Relaxed structures: InAlO3

In InAlO3, every In atom was replaced by Y or Lu. Each began in the structure of InAlO3, and the atoms and the lattice relaxed within its symmetry.

InAlO3 (P63/mmc), relaxed in PBE+D3(BJ) (GPAW):
{"group": "P6_3/mmc", "cell": {"a": 3.267, "c": 11.964}, "sites": [["Al", "2d", "1/3", "2/3", 0.75], ["In", "2a", 0, 0, 0], ["O", "2b", 0, 0, 0.25], ["O", "4f", "1/3", "2/3", 0.5916]]}

InAlO3 (P63/mmc), relaxed in PBE (SIESTA):
{"group": "P6_3/mmc", "cell": {"a": 3.309, "c": 12.031}, "sites": [["Al", "2d", "1/3", "2/3", 0.75], ["In", "2a", 0, 0, 0], ["O", "2b", 0, 0, 0.25], ["O", "4f", "1/3", "2/3", 0.5918]]}

YAlO3 (P63/mmc), unstable to distortion according to a learned potential, relaxed in PBE (SIESTA):
{"group": "P6_3/mmc", "cell": {"a": 3.492, "c": 11.441}, "sites": [["Al", "2d", "1/3", "2/3", 0.75], ["O", "2b", 0, 0, 0.25], ["O", "4f", "1/3", "2/3", 0.5903], ["Y", "2a", 0, 0, 0]]}

LuAlO3 (P63/mmc), unstable to distortion according to a learned potential, relaxed in PBEsol (VASP):
{"group": "P6_3/mmc", "cell": {"a": 3.369, "c": 11.495}, "sites": [["Al", "2d", "1/3", "2/3", 0.75], ["Lu", "2a", 0, 0, 0], ["O", "2b", 0, 0, 0.25], ["O", "4f", "1/3", "2/3", 0.591]]}

LuAlO3 (P63/mmc), unstable to distortion according to a learned potential, relaxed in PBE+D3(BJ) (GPAW):
{"group": "P6_3/mmc", "cell": {"a": 3.382, "c": 11.579}, "sites": [["Al", "2d", "1/3", "2/3", 0.75], ["Lu", "2a", 0, 0, 0], ["O", "2b", 0, 0, 0.25], ["O", "4f", "1/3", "2/3", 0.5911]]}

LuAlO3 (P63/mmc), unstable to distortion according to a learned potential, relaxed in PBE (SIESTA):
{"group": "P6_3/mmc", "cell": {"a": 3.416, "c": 11.569}, "sites": [["Al", "2d", "1/3", "2/3", 0.75], ["Lu", "2a", 0, 0, 0], ["O", "2b", 0, 0, 0.25], ["O", "4f", "1/3", "2/3", 0.5904]]}

YAlO3 (P63/mmc), held on the lattice of InAlO3, relaxed in PBEsol (VASP):
{"group": "P6_3/mmc", "cell": {"a": 3.256, "c": 11.906}, "sites": [["Al", "2d", "1/3", "2/3", 0.75], ["O", "2b", 0, 0, 0.25], ["O", "4f", "1/3", "2/3", 0.595], ["Y", "2a", 0, 0, 0]]}

YAlO3 (P63/mmc), held on the lattice of InAlO3, relaxed in PBE (SIESTA):
{"group": "P6_3/mmc", "cell": {"a": 3.309, "c": 12.031}, "sites": [["Al", "2d", "1/3", "2/3", 0.75], ["O", "2b", 0, 0, 0.25], ["O", "4f", "1/3", "2/3", 0.5944], ["Y", "2a", 0, 0, 0]]}
